Relaxed structures: TlO3Cl

In TlO3Cl, every O atom was replaced by S or Se. Each began in the structure of TlO3Cl, and the atoms and the lattice relaxed within its symmetry.

TlO3Cl (R3m), relaxed in LDA (our DFT code):
{"group": "R3m", "cell": {"a": 5.859, "c": 7.755}, "sites": [["Cl", "3a", 0, 0, 0.4914], ["O", "9b", 0.0611, 0.5305, 0.0835], ["Tl", "3a", 0, 0, 0.0146]]}

TlO3Cl (R3m), relaxed in TM (VASP):
{"group": "R3m", "cell": {"a": 6.001, "c": 7.771}, "sites": [["Cl", "3a", 0, 0, 0.4893], ["O", "9b", 0.0652, 0.5326, 0.0809], ["Tl", "3a", 0, 0, 0.0246]]}

TlS3Cl (R3m), unstable to distortion according to a learned potential, relaxed in PBEsol (VASP):
{"group": "R3m", "cell": {"a": 7.174, "c": 9.263}, "sites": [["Cl", "3a", 0, 0, 0.3894], ["S", "9b", 0.195, 0.0975, 0.7632], ["Tl", "3a", 0, 0, 0.0776]]}

TlS3Cl (R3m), unstable to distortion according to a learned potential, relaxed in LDA (our DFT code):
{"group": "R3m", "cell": {"a": 6.967, "c": 9.052}, "sites": [["Cl", "3a", 0, 0, 0.3956], ["S", "9b", 0.2016, 0.1008, 0.762], ["Tl", "3a", 0, 0, 0.075]]}

TlS3Cl (R3m), unstable to distortion according to a learned potential, relaxed in TM (VASP):
{"group": "R3m", "cell": {"a": 7.232, "c": 9.27}, "sites": [["Cl", "3a", 0, 0, 0.3915], ["S", "9b", 0.1931, 0.0966, 0.7608], ["Tl", "3a", 0, 0, 0.0827]]}

TlSe3Cl (R3m), unstable to distortion according to a learned potential, relaxed in r2SCAN (our DFT code) (doubtful: two programs disagree under PBEsol):
{"group": "R3m", "cell": {"a": 7.631, "c": 9.654}, "sites": [["Cl", "3a", 0, 0, 0.3859], ["Se", "9b", 0.209, 0.1045, 0.7646], ["Tl", "3a", 0, 0, 0.0769]]}

TlSe3Cl (R3m), unstable to distortion according to a learned potential, relaxed in PBEsol (VASP) (doubtful: two programs disagree under PBEsol):
{"group": "R3m", "cell": {"a": 7.38, "c": 9.521}, "sites": [["Cl", "3a", 0, 0, 0.3934], ["Se", "9b", 0.2183, 0.1092, 0.7661], ["Tl", "3a", 0, 0, 0.065]]}

TlSe3Cl (R3m), unstable to distortion according to a learned potential, relaxed in LDA (our DFT code):
{"group": "R3m", "cell": {"a": 7.25, "c": 9.285}, "sites": [["Cl", "3a", 0, 0, 0.3964], ["Se", "9b", 0.2213, 0.1106, 0.7646], ["Tl", "3a", 0, 0, 0.0665]]}
